Crystal record: SrPbBr4 (P4/nmm)

This crystal was built from BaPbF4 (P4/nmm; itself made from BaSnF4 by substitution) by replacing Ba by Sr, then replacing F by Br.

The geometry is from r2SCAN+D3(BJ) (VASP, 520 eV cutoff) under symmetry constraints. Single-point runs followed with the hybrid HSE06@PBE (GPAW). Values from rev-vdW-DF2 (Quantum ESPRESSO) follow a separate relaxation.

Computing times, on virtual CPUs of a shared Intel Xeon server
Method | k-points | One run
r2SCAN+D3(BJ) (VASP) | 4×4×2 | not given
r2SCAN+D3(BJ) (GPAW) | 4×4×2 | 14 min on 8 CPUs
rev-vdW-DF2 (Quantum ESPRESSO) | 4×4×2 | not given
LAK (VASP) | 4×4×2 | not given
HSE06@PBE (GPAW) | 3×3×1 | 61 s on 4 CPUs
One run is the wall time to compute the 12-atom cell from scratch, at fixed geometry with those k-points, plus any analysis of its bands, orbitals and charges, which differs between methods.

A machine-learned potential finds that this structure, once disturbed, distorts and gains at least 159 meV per atom. Spin-orbit coupling is left out of the properties listed below, though the crystal holds Pb. The formation energy's elemental references include the Br2 molecule.

The crystal is tetragonal (P4/nmm). Its primitive cell in POSCAR format:
SrPbBr4
1.0
5.7012 0 0
0 5.7012 0
0 0 11.8008
Br Sr Pb
8 2 2
Direct
0 0 0.8417
0.5 0.5 0.8417
0.5 0.5 0.1583
0 0 0.1583
0 0 0.5
0.5 0.5 0.5
0 0.5 0.3263
0.5 0 0.6737
0 0.5 0.6243
0.5 0 0.3757
0 0.5 0.0894
0.5 0 0.9106

Pb has 5 Br at 2.80 to 2.96 Å.

At 0 K, local-orbital vdW-DF-C09 in the program SIESTA finds it unstable, with imaginary vibration at the zone centre (down to 39i cm⁻¹).

Property | Method and value
Band gap (eV) | r2SCAN+D3(BJ) gives 3.00, HSE06@PBE gives 3.53, rev-vdW-DF2 gives 2.41
Formation energy (eV/atom) | r2SCAN+D3(BJ) gives −1.762, rev-vdW-DF2 gives −1.616
Volume per atom (Å³) | r2SCAN+D3(BJ) gives 31.96, rev-vdW-DF2 gives 31.76
Harmonic-mean electron mass (m_e) | r2SCAN+D3(BJ) gives 0.576

In r2SCAN+D3(BJ) the gap is indirect; the valence edge is mainly Br p.